Computed properties of PrNiGe (P63/mmc)

PrNiGe was modelled from LaNiGe (P63/mmc) by replacing La by Pr.

The geometry is from PBEsol (VASP, 500 eV cutoff) under symmetry constraints. Values from the machine-learned potential PET-OMat-S follow a separate relaxation.

Computing times, on virtual CPUs of a shared AMD EPYC server
Method | k-points | One run
PBEsol (VASP) | 10×10×4 | not given
PET-OMat-S | n/a | under 1 s on 1 CPU
PBEsol+DMFT (w2dynamics) | 12×12×6 | 8.2 min on 8 CPUs
One run is the wall time to compute the 6-atom cell from scratch, at fixed geometry with those k-points, plus any analysis of its bands, orbitals and charges, which differs between methods. DMFT's k-points and times are for primitive cells, which can have fewer atoms, and one run covers its bands and all the iterations of its loop.

PBEsol: Without U the 4f levels lie too near the Fermi level. The density of states is a broadened average over interpolated bands, and can be 20% or more from the value at the Fermi level itself. The spins were started parallel, and another order may lie lower.

The crystal is hexagonal (P63/mmc). Its primitive cell in extended XYZ format, in Å:
6
Lattice="4.1605 0 0 -2.0802 3.6031 0 0 0 7.462" pbc="T T T"
Ni 0 2.402 1.866
Ni 2.08 1.201 5.597
Ge 0 2.402 5.597
Ge 2.08 1.201 1.866
Pr 0 0 0
Pr 0 0 3.731

Property | PBEsol | PET-OMat-S
Formation energy (eV/atom) | −0.703 | −0.694
Spin moment per atom (μB) | 0.56 | n/a
Volume per atom (Å³) | 18.64 | 20.72
Bulk modulus (GPa) | n/a | 86
Density of states at E_F (states/eV per atom) | 2.69 | n/a

It has no band gap in PBEsol, and the states at the Fermi level are mainly Pr f. Dynamical mean-field theory (PBEsol+DMFT in w2dynamics; U = 8.5 eV and J = 0.93 eV on Ni d; no 4f states) describes the paramagnet at 600 K. Such results depend on U and J. The paramagnet is a Fermi liquid. It has a mass enhancement of 1.2 and no large unscreened d moment.

At 0 K, PET-OMat-S finds no imaginary vibration in a supercell of 24 atoms.